Relaxed structures: Na2Mn2AsSb

A uniaxial stress strained Na2Mn2AsSb along [110]. Positive strain is tensile. The atoms and the rest of the lattice relaxed, so that the only stress is the imposed one.

Na2Mn2AsSb (P4mm), -2.4% uniaxial strain along [110], spin-polarized, relaxed in PBEsol (VASP):
{"group": "Cmm2", "cell": {"a": 5.745, "b": 5.905, "c": 7.304}, "sites": [["As", "2b", 0, 0.5, 0.793], ["Mn", "4c", 0.25, 0.25, 0.9858], ["Na", "2a", 0, 0, 0.6557], ["Na", "2b", 0, 0.5, 0.365], ["Sb", "2a", 0, 0, 0.2146]]}

Na2Mn2AsSb (P4mm), -1.2% uniaxial strain along [110], spin-polarized, relaxed in PBEsol (VASP):
{"group": "Cmm2", "cell": {"a": 5.815, "b": 5.896, "c": 7.273}, "sites": [["As", "2b", 0, 0.5, 0.7936], ["Mn", "4c", 0.25, 0.25, 0.9859], ["Na", "2a", 0, 0, 0.6561], ["Na", "2b", 0, 0.5, 0.3638], ["Sb", "2a", 0, 0, 0.2146]]}

Na2Mn2AsSb (P4mm), +1.2% uniaxial strain along [110], spin-polarized, relaxed in PBEsol (VASP):
{"group": "Cmm2", "cell": {"a": 5.876, "b": 5.956, "c": 7.217}, "sites": [["As", "2b", 0, 0.5, 0.2052], ["Mn", "4c", 0.25, 0.25, 0.0139], ["Na", "2a", 0, 0, 0.3432], ["Na", "2b", 0, 0.5, 0.638], ["Sb", "2a", 0, 0, 0.7858]]}

Na2Mn2AsSb (P4mm), +2.4% uniaxial strain along [110], spin-polarized, relaxed in PBEsol (VASP):
{"group": "Cmm2", "cell": {"a": 5.866, "b": 6.027, "c": 7.192}, "sites": [["As", "2b", 0, 0.5, 0.2045], ["Mn", "4c", 0.25, 0.25, 0.0139], ["Na", "2a", 0, 0, 0.3429], ["Na", "2b", 0, 0.5, 0.6387], ["Sb", "2a", 0, 0, 0.7861]]}

Na2Mn2AsSb (P4mm), +2.4% uniaxial strain along [110], other dimensions held, spin-polarized, relaxed in PBEsol (VASP):
{"group": "Cmm2", "cell": {"a": 5.886, "b": 6.027, "c": 7.244}, "sites": [["As", "2b", 0, 0.5, 0.2033], ["Mn", "4c", 0.25, 0.25, 0.0138], ["Na", "2a", 0, 0, 0.3427], ["Na", "2b", 0, 0.5, 0.6393], ["Sb", "2a", 0, 0, 0.7871]]}
